Relaxed structures: MgGd3O

In MgGd3O, one Mg atom in 6 was replaced by Li, Ca or Zn. All runs used one cell of 30 atoms, in which the atoms and the lattice relaxed.

Li substituting for Mg in MgGd3O (R-3m), 1 in 6, spin-polarized, relaxed in PBEsol:
{"group": "P-3m1", "cell": {"a": 6.799, "c": 16.717}, "sites": [["Gd", "3e", 0, 0.5, 0], ["Gd", "3f", 0, 0.5, 0.5], ["Gd", "6i", 0.1666, 0.3333, 0.6668], ["Gd", "6i", 0.1668, 0.3336, 0.1665], ["Li", "1a", 0, 0, 0], ["Mg", "1b", 0, 0, 0.5], ["Mg", "2d", "1/3", "2/3", 0.3326], ["Mg", "2d", "1/3", "2/3", 0.8335], ["O", "2c", 0, 0, 0.2497], ["O", "2d", "1/3", "2/3", 0.083], ["O", "2d", "1/3", "2/3", 0.5833]]}

Li substituting for Mg in MgGd3O (R-3m), 1 in 6, spin-polarized, relaxed in r2SCAN (doubtful):
{"group": "P-3m1", "cell": {"a": 6.878, "c": 17.04}, "sites": [["Gd", "3e", 0, 0.5, 0], ["Gd", "3f", 0, 0.5, 0.5], ["Gd", "6i", 0.1661, 0.3322, 0.1662], ["Gd", "6i", 0.1669, 0.3337, 0.6672], ["Li", "1a", 0, 0, 0], ["Mg", "1b", 0, 0, 0.5], ["Mg", "2d", "1/3", "2/3", 0.3321], ["Mg", "2d", "1/3", "2/3", 0.8342], ["O", "2c", 0, 0, 0.2509], ["O", "2d", "1/3", "2/3", 0.0845], ["O", "2d", "1/3", "2/3", 0.5826]]}

Ca substituting for Mg in MgGd3O (R-3m), 1 in 6, spin-polarized, relaxed in PBEsol:
{"group": "P-3m1", "cell": {"a": 6.832, "c": 16.798}, "sites": [["Ca", "1a", 0, 0, 0], ["Gd", "3e", 0, 0.5, 0], ["Gd", "3f", 0, 0.5, 0.5], ["Gd", "6i", 0.1666, 0.3332, 0.6656], ["Gd", "6i", 0.168, 0.3361, 0.1696], ["Mg", "1b", 0, 0, 0.5], ["Mg", "2d", "1/3", "2/3", 0.3342], ["Mg", "2d", "1/3", "2/3", 0.8328], ["O", "2c", 0, 0, 0.2528], ["O", "2d", "1/3", "2/3", 0.0852], ["O", "2d", "1/3", "2/3", 0.5828]]}

Ca substituting for Mg in MgGd3O (R-3m), 1 in 6, spin-polarized, relaxed in r2SCAN:
{"group": "P-3m1", "cell": {"a": 6.918, "c": 17.132}, "sites": [["Ca", "1a", 0, 0, 0], ["Gd", "3e", 0, 0.5, 0], ["Gd", "3f", 0, 0.5, 0.5], ["Gd", "6i", 0.1669, 0.3338, 0.1693], ["Gd", "6i", 0.167, 0.3339, 0.6659], ["Mg", "1b", 0, 0, 0.5], ["Mg", "2d", "1/3", "2/3", 0.3338], ["Mg", "2d", "1/3", "2/3", 0.8328], ["O", "2c", 0, 0, 0.2544], ["O", "2d", "1/3", "2/3", 0.0882], ["O", "2d", "1/3", "2/3", 0.582]]}

Zn substituting for Mg in MgGd3O (R-3m), 1 in 6, spin-polarized, relaxed in PBEsol:
{"group": "P-3m1", "cell": {"a": 6.778, "c": 16.655}, "sites": [["Gd", "3e", 0, 0.5, 0], ["Gd", "3f", 0, 0.5, 0.5], ["Gd", "6i", 0.1651, 0.3301, 0.1637], ["Gd", "6i", 0.1666, 0.3333, 0.6677], ["Mg", "1b", 0, 0, 0.5], ["Mg", "2d", "1/3", "2/3", 0.3321], ["Mg", "2d", "1/3", "2/3", 0.8337], ["O", "2c", 0, 0, 0.2482], ["O", "2d", "1/3", "2/3", 0.0821], ["O", "2d", "1/3", "2/3", 0.5838], ["Zn", "1a", 0, 0, 0]]}

Zn substituting for Mg in MgGd3O (R-3m), 1 in 6, spin-polarized, relaxed in r2SCAN:
{"group": "P-3m1", "cell": {"a": 6.851, "c": 16.975}, "sites": [["Gd", "3e", 0, 0.5, 0], ["Gd", "3f", 0, 0.5, 0.5], ["Gd", "6i", 0.1653, 0.3305, 0.1638], ["Gd", "6i", 0.1666, 0.3332, 0.6676], ["Mg", "1b", 0, 0, 0.5], ["Mg", "2d", "1/3", "2/3", 0.3321], ["Mg", "2d", "1/3", "2/3", 0.8339], ["O", "2c", 0, 0, 0.2479], ["O", "2d", "1/3", "2/3", 0.0821], ["O", "2d", "1/3", "2/3", 0.5838], ["Zn", "1a", 0, 0, 0]]}
